Orthorhombic RbAgVF6 from first principles

The starting structure is that of CsCuFeF6 (Imma), with Fe replaced by V, Cs replaced by Rb, and Cu replaced by Ag.

Method
VASP relaxed the atoms and the lattice in PBE+U, with PBE PAW potentials (F, V_pv, Rb_sv, Ag), a 520 eV cutoff, Gaussian smearing of 0.05 eV, U = 3.25 eV on V d and 4×4×4 k-points along the computed cell's own vectors. r2SCAN was run once at that geometry, with no U, from the same starting spins. The spins are collinear and spin–orbit coupling is left out, so no moment has an orbital part. An atom's moment is the part within a sphere round it, so the atoms' moments needn't add up to the cell's. In a test, such moments on V to Ni lay typically 0.2 to 0.4 μB from measured ordered moments. In a test, a search of spin orders like the one below ended with antiparallel spins for three in four known antiferromagnets, and with parallel ones for seven in eight ferromagnets.

Computing times, on virtual CPUs of a shared Intel Xeon server
Method | k-points | Work | Runs | Total CPU time
PBE+U (VASP) | 4×4×4 | 1 cell of 18 atoms, relaxed | 8 | 8.4 h
r2SCAN (VASP) | 4×4×4 | 1 cell of 18 atoms, fixed geometry | 1 | 9.2 h
A total includes any relaxation, mostly from another method's geometry, and further runs for band edges, spin states, other properties or references, whose cells and meshes can differ.

A machine-learned potential finds that the relaxed structure, once disturbed, distorts and gains about 8 meV per atom or more. The atoms moved far, or the cell changed much in shape, as it relaxed. So its bonds may not be those of the starting structure. In a metal, r2SCAN tends to overstate moments. The PBE+U formation energy is against the pure elements, each relaxed by the same method but with no U on V. It includes the fitted corrections of Wang et al. (2021) that the Materials Project uses: −0.462 eV for each F and −1.700 eV for each V. In a test on known compounds, such values lay typically 0.05 eV per atom from measured enthalpies, and over 0.18 in one case of ten. It doesn't show whether the crystal is stable against other compounds.

Structure
The crystal is orthorhombic, Imma (No. 74), with a = 7.531 Å, b = 7.652 Å, c = 10.703 Å. These and the sites are of the conventional cell, and the computed one has 18 atoms.

Element | Site | Position | Spin moment in PBE+U (μB) | Spin moment in r2SCAN (μB)
F | 4e | 0, 1/4, 0.0499 | 0.00 | 0.00
F | 4e | 0, 1/4, 0.3545 | −0.05 | −0.06
F | 16j | 0.1718, 0.5442, 0.1214 | −0.02 | −0.01
V | 4a | 0, 0, 0 | 1.22 | 1.24
Rb | 4e | 0, 1/4, 0.6380 | 0.00 | 0.00
Ag | 4c | 1/4, 1/4, 1/4 | −0.14 | −0.18

Results
Property | Method and value
Net spin moment of the 18-atom cell | PBE+U gives 2.00 μB, r2SCAN gives 2.00 μB
Formation energy | PBE+U gives −2.689 eV/atom
Volume | PBE+U gives 17.13 Å³ per atom

In PBE+U the state given has parallel spins, and no gap or one of under 0.1 eV. Its spins started with sizes of 3 μB on V. The crystal was first relaxed from a start with parallel spins, and one other pattern of signs was then tried at that geometry. The first state is the one given. The other had antiparallel spins that cancel, and lay 12 meV per atom of V above it. An order that wasn't tried may lie lower. The relaxation kept the symmetry of the atoms and their starting spins. Any distortions of under 0.02 Å were then averaged out.